Computed properties of Zr2FeZn (P4/mmm)

This crystal was built from Ti2FeZn (P4/mmm) by replacing Ti by Nb, then replacing Nb by Zr.

Method
r2SCAN: meta-GGA DFT (VASP), gave the structure
PBEsol: plane-wave DFT (GPAW), relaxed for itself
SevenNet-l3i5: machine-learned potential, relaxed for itself
MS1: meta-GGA DFT (VASP), relaxed for itself

Computing times, on virtual CPUs of a shared Intel Xeon server
Method | k-points | One run
r2SCAN (VASP) | 11×11×5 | not given
PBEsol (GPAW) | 11×11×5 | 4.2 min on 2 CPUs
LAK (VASP) | 11×11×5 | not given
MS1 (VASP) | 11×11×5 | not given
SevenNet-l3i5 | n/a | under 1 s on 1 CPU
PBEsol+DMFT (w2dynamics) | 16×16×8 | not given
One run is the wall time to compute the 4-atom cell from scratch, at fixed geometry with those k-points, plus any analysis of its bands, orbitals and charges, which differs between methods. DMFT's k-points and times are for primitive cells, which can have fewer atoms, and one run covers its bands and all the iterations of its loop.

r2SCAN tends to overstate a metal's moments. Optical values are for the mean permittivity over polarisations, from direct transitions, broadened by 0.1 eV or more, and lack excitons, local fields and phonons. They have a k-mesh of their own (20×20×10), which can leave them a few per cent off. Free electrons have Gaussian fillings of 0.2 eV here, and an assumed damping of 0.1 eV. In tests on known metals, the reflectance of orange or red light was typically 5 points off, but up to 30 in coloured ones such as copper and gold. In tests on known crystals, the index and extinction at 193 nm were typically 0.1 off, and at times 0.6. MS1 is a meta-GGA “made simple”, with one fitted parameter. The spins were started parallel, and another order may lie lower.

Properties
Formation energy (eV/atom): r2SCAN gives −0.197, PBEsol gives −0.252, SevenNet-l3i5 gives −0.300, MS1 gives −0.304
Spin moment per atom (μB): r2SCAN gives 0.11, PBEsol gives 0.10, MS1 gives 0.08
Volume per atom (Å³): r2SCAN gives 17.60, PBEsol gives 16.66, SevenNet-l3i5 gives 17.52, MS1 gives 17.46
Reflectance at 589 nm (%): r2SCAN gives 48.0, PBEsol gives 54.6, MS1 gives 48.5
Refractive index at 589 nm: r2SCAN gives 3.43, PBEsol gives 3.43, MS1 gives 3.44
Extinction coefficient at 193 nm: r2SCAN gives 2.33, PBEsol gives 2.17, MS1 gives 2.23

It has no band gap in r2SCAN, and the states at the Fermi level are mainly Zr d and Fe d. All-electron LDA in the program Elk has no result, as it failed a test of convergence. Dynamical mean-field theory (PBEsol+DMFT in w2dynamics; U = 6.6 eV and J = 0.82 eV on Fe d) describes the paramagnet at 600 K. Such results depend on U and J. The paramagnet is a metal whose quasiparticles are damped, so its mass enhancement is rough. It has a mass enhancement of 1.8 and unscreened d moments of up to 0.7 μB.

Stability
At 0 K, SevenNet-l3i5 finds it unstable against strain.

Structure
Tetragonal, P4/mmm (No. 123), with a = 3.279 Å, c = 6.545 Å
Zr 2g (0, 0, 0.235)
Fe 1c (1/2, 1/2, 0)
Zn 1d (1/2, 1/2, 1/2)